Relaxed structures: ZnHgSeTe

One point defect at a time was put into strained ZnHgSeTe: Se vacancy; Te vacancy. The perfect cell has 32 atoms. Its lattice was held, and the atoms relaxed.

ZnHgSeTe (Pmm2), under +0.5% of biaxial strain in the (100) plane ({100} on the underlying tetragonal axes), relaxed in PBE (VASP):
{"group": "Pmm2", "cell": {"a": 4.336, "b": 4.428, "c": 6.278}, "sites": [["Hg", "1d", 0.5, 0.5, 0.4824], ["Se", "1c", 0.5, 0, 0.2271], ["Te", "1b", 0, 0.5, 0.7755], ["Zn", "1a", 0, 0, 0.0151]]}

A neutral Se vacancy in ZnHgSeTe (Pmm2), under +0.5% of biaxial strain in the (100) plane ({100} on the underlying tetragonal axes), 32-atom cell, relaxed in PBE (VASP):
{"group": "Fmm2", "cell": {"a": 17.345, "b": 17.714, "c": 12.556}, "sites": [["Hg", "8c", 0, 0.0798, 0.4049], ["Hg", "8c", 0, 0.1278, 0.8896], ["Hg", "16e", 0.2448, 0.1325, 0.375], ["Se", "4a", 0, 0, 0.0105], ["Se", "8b", 0.25, 0.25, 0.0133], ["Se", "8c", 0, 0.2389, 0.5009], ["Se", "8d", 0.2426, 0, 0], ["Te", "16e", 0.117, 0.1248, 0.2376], ["Te", "16e", 0.124, 0.1262, 0.7359], ["Zn", "8d", 0.125, 0, 0.1171], ["Zn", "8d", 0.1633, 0, 0.6414], ["Zn", "16e", 0.1202, 0.2484, 0.1125]]}

A neutral Te vacancy in ZnHgSeTe (Pmm2), under +0.5% of biaxial strain in the (100) plane ({100} on the underlying tetragonal axes), 32-atom cell, relaxed in PBE (VASP):
{"group": "Fmm2", "cell": {"a": 17.345, "b": 17.714, "c": 12.556}, "sites": [["Hg", "8d", 0.0798, 0, 0.3594], ["Hg", "8d", 0.132, 0, 0.8757], ["Hg", "16e", 0.1294, 0.2411, 0.3908], ["Se", "16e", 0.1245, 0.1196, 0.5168], ["Se", "16e", 0.1263, 0.1251, 0.0095], ["Te", "4a", 0, 0, 0.7411], ["Te", "8b", 0.25, 0.25, 0.2396], ["Te", "8c", 0, 0.249, 0.2461], ["Te", "8d", 0.2312, 0, 0.2475], ["Zn", "8c", 0, 0.1273, 0.6219], ["Zn", "8c", 0, 0.1501, 0.0908], ["Zn", "16e", 0.249, 0.1225, 0.6227]]}
